Crystal record: TiMoSeTe3 (P-6m2)

This crystal was modelled from WMoSeTe3 (P-6m2) by replacing W by Nb, then replacing Nb by Ti.

We optimised the atoms and lattice with plane-wave r2SCAN+rVV10 in VASP, keeping the symmetry. We then ran the hybrid HSE06 (VASP) and LDA (GPAW) on the result. For comparison we relaxed it with rev-vdW-DF2 (VASP).

Computing times, on virtual CPUs of a shared Intel Xeon server
Method | k-points | One run
r2SCAN+rVV10 (VASP) | 10×10×1 | not given
rev-vdW-DF2 (VASP) | 10×10×1 | not given
LDA (GPAW) | 10×10×1 | 4.2 min on 2 CPUs
LAK (VASP) | 10×10×1 | not given
MS-PBEl (VASP) | 10×10×1 | not given
HSE06 (VASP) | 10×10×1 | not given
One run is the wall time to compute the 12-atom cell from scratch, at fixed geometry with those k-points, plus any analysis of its bands, orbitals and charges, which differs between methods. HSE06 (VASP) takes its exact exchange from every second k-point along each axis.

HSE06 tends to make a metal's bands too wide and its moments too large, so a GGA is often nearer to measurement. The density of states is a broadened average over interpolated bands, and can be 20% or more from the value at the Fermi level itself.

The crystal is hexagonal (P-6m2). Its primitive cell in fractional coordinates:
a, b, c = 3.582, 3.582, 27.32 Å; α, β, γ = 90°, 90°, 120°
Se 0.3333 0.6667 0.0576
Se 0.3333 0.6667 0.9424
Mo 0.3333 0.6667 0.2408
Mo 0.3333 0.6667 0.7592
Te 0 0 0.1757
Te 0 0 0.8243
Te 0 0 0.3061
Te 0 0 0.6939
Te 0.3333 0.6667 0.4336
Te 0.3333 0.6667 0.5664
Ti 0 0 0
Ti 0 0 0.5

Property | Method and value
Formation energy (eV/atom) | r2SCAN+rVV10 gives −0.611, rev-vdW-DF2 gives −0.528
Volume per atom (Å³) | r2SCAN+rVV10 gives 25.30, rev-vdW-DF2 gives 24.66
Density of states within 0.4 eV of E_F (states/eV per atom) | r2SCAN+rVV10 gives 0.42, HSE06 gives 0.24, rev-vdW-DF2 gives 0.51, LDA gives 0.50

It has no band gap in r2SCAN+rVV10, and the states at the Fermi level are mainly Ti d. It has none in HSE06 either.